Crystal record: LaYRh6Ga4 (P6/mmm)

This crystal was derived from LaYRu6Sn4 (P6/mmm; itself made from YRu3Si2 by substitution) by replacing Ru by Rh, then replacing Sn by Ga.

How was it computed?
PBE: plane-wave DFT (VASP), gave the structure
PET-OMat-S: machine-learned potential, relaxed for itself

Computing times, on virtual CPUs of a shared server
Method | k-points | One run
PBE (VASP) | 6×6×4 | 3.6 min on 2 CPUs
r2SCAN (VASP) | 6×6×4 | 7.4 min on 4 CPUs
PET-OMat-S | n/a | under 1 s on 1 CPU
One run is the wall time to compute the 12-atom cell from scratch, at fixed geometry with those k-points, plus any analysis of its bands, orbitals and charges, which differs between methods.

The density of states is a broadened average over interpolated bands, and can be 20% or more from the value at the Fermi level itself.

What does the calculation predict?
Formation energy (eV/atom): PBE gives −0.775, PET-OMat-S gives −0.782
Volume per atom (Å³): PBE gives 17.59, PET-OMat-S gives 17.57
Bulk modulus (GPa): PET-OMat-S gives 141
Density of states within 0.4 eV of E_F (states/eV per atom): PBE gives 0.54
Highest phonon at Γ (cm⁻¹): PET-OMat-S gives 313

It has no band gap in PBE, and the states at the Fermi level are mainly Rh d.

What is known of its stability?
At 0 K, local-orbital rev-vdW-DF2 in the program CP2K finds a vibration that is very soft or unstable.

Where are the atoms?
The crystal is hexagonal (P6/mmm). Its primitive cell in fractional coordinates:
a, b, c = 5.648, 5.648, 7.642 Å; α, β, γ = 90°, 90°, 120°
Y 0 0 0
Rh 0.5 0.5 0.2484
Rh 0.5 0 0.2484
Rh 0 0.5 0.2484
Rh 0.5 0.5 0.7516
Rh 0.5 0 0.7516
Rh 0 0.5 0.7516
Ga 0.6667 0.3333 0
Ga 0.3333 0.6667 0
Ga 0.6667 0.3333 0.5
Ga 0.3333 0.6667 0.5
La 0 0 0.5